Monoclinic PtReS4 from first principles

This crystal was modelled from PtMoSe4 (C2/m; itself made from PtSe2 by substitution) by replacing Se by S, then replacing Mo by Re.

We optimised the atoms and lattice with plane-wave r2SCAN+rVV10 in VASP, keeping the symmetry.

Computing times, on virtual CPUs of a shared Intel Xeon server
Method | k-points | One run
r2SCAN+rVV10 (VASP) | 12×8×12 | 4.3 min on 6 CPUs
r2SCAN (VASP) | 12×8×12 | 5.2 min on 4 CPUs
One run is the wall time to compute the 6-atom cell from scratch, at fixed geometry with those k-points, plus any analysis of its bands, orbitals and charges, which differs between methods.

A machine-learned potential finds that this structure, once disturbed, distorts and gains at least 70 meV per atom. The formation energy's elemental references include the S8 molecule. The density of states is a broadened average over interpolated bands, and can be 20% or more from the value at the Fermi level itself.

data_PtReS4
_symmetry_space_group_name_H-M 'C2/m'
_symmetry_Int_Tables_number 12
_cell_length_a 12.012
_cell_length_b 3.344
_cell_length_c 6.279
_cell_angle_alpha 90
_cell_angle_beta 119.51
_cell_angle_gamma 90
loop_
_atom_site_label
_atom_site_fract_x
_atom_site_fract_y
_atom_site_fract_z
S1 0.6245 0 0.2929
S2 0.1226 0 0.7948
Re1 0 0 0
Pt1 0 0.5 0.5

At 0 K, local-orbital rev-vdW-DF2 in the program CP2K finds no imaginary vibration at the zone centre.

Property | r2SCAN+rVV10
Formation energy (eV/atom) | −0.362
Volume per atom (Å³) | 18.29
Density of states at E_F (states/eV per atom) | 0.47

It has no band gap in r2SCAN+rVV10, and the states at the Fermi level are mainly Re d and S p.